Relaxed structures: Ta2Ru4CoNi

In Ta2Ru4CoNi, every Co atom was replaced by Cu, Rh, Ir or Pt. Each began in the structure of Ta2Ru4CoNi, and the atoms and the lattice relaxed within its symmetry.

Ta2Ru4CuNi (P4/mmm), relaxed in PBEsol (GPAW):
{"group": "P4/mmm", "cell": {"a": 3.858, "c": 7.356}, "sites": [["Cu", "1c", 0.5, 0.5, 0], ["Ni", "1d", 0.5, 0.5, 0.5], ["Ru", "4i", 0, 0.5, 0.2518], ["Ta", "1a", 0, 0, 0], ["Ta", "1b", 0, 0, 0.5]]}

Ta2Ru4NiRh (P4/mmm), relaxed in PBEsol (GPAW):
{"group": "P4/mmm", "cell": {"a": 3.829, "c": 7.604}, "sites": [["Ni", "1d", 0.5, 0.5, 0.5], ["Rh", "1c", 0.5, 0.5, 0], ["Ru", "4i", 0, 0.5, 0.2561], ["Ta", "1a", 0, 0, 0], ["Ta", "1b", 0, 0, 0.5]]}

Ta2Ru4NiIr (P4/mmm), relaxed in PBEsol (GPAW):
{"group": "P4/mmm", "cell": {"a": 3.842, "c": 7.585}, "sites": [["Ir", "1c", 0.5, 0.5, 0], ["Ni", "1d", 0.5, 0.5, 0.5], ["Ru", "4i", 0, 0.5, 0.2563], ["Ta", "1a", 0, 0, 0], ["Ta", "1b", 0, 0, 0.5]]}

Ta2Ru4NiPt (P4/mmm), relaxed in PBEsol (GPAW):
{"group": "P4/mmm", "cell": {"a": 3.863, "c": 7.541}, "sites": [["Ni", "1d", 0.5, 0.5, 0.5], ["Pt", "1c", 0.5, 0.5, 0], ["Ru", "4i", 0, 0.5, 0.2571], ["Ta", "1a", 0, 0, 0], ["Ta", "1b", 0, 0, 0.5]]}

Ta2Ru4NiPt (P4/mmm), held on the lattice of Ta2Ru4CoNi, relaxed in r2SCAN (VASP):
{"group": "P4/mmm", "cell": {"a": 3.816, "c": 7.533}, "sites": [["Ni", "1d", 0.5, 0.5, 0.5], ["Pt", "1c", 0.5, 0.5, 0], ["Ru", "4i", 0, 0.5, 0.2577], ["Ta", "1a", 0, 0, 0], ["Ta", "1b", 0, 0, 0.5]]}

Ta2Ru4NiPt (P4/mmm), held on the lattice of Ta2Ru4CoNi, relaxed in PBEsol (GPAW):
{"group": "P4/mmm", "cell": {"a": 3.791, "c": 7.519}, "sites": [["Ni", "1d", 0.5, 0.5, 0.5], ["Pt", "1c", 0.5, 0.5, 0], ["Ru", "4i", 0, 0.5, 0.2571], ["Ta", "1a", 0, 0, 0], ["Ta", "1b", 0, 0, 0.5]]}
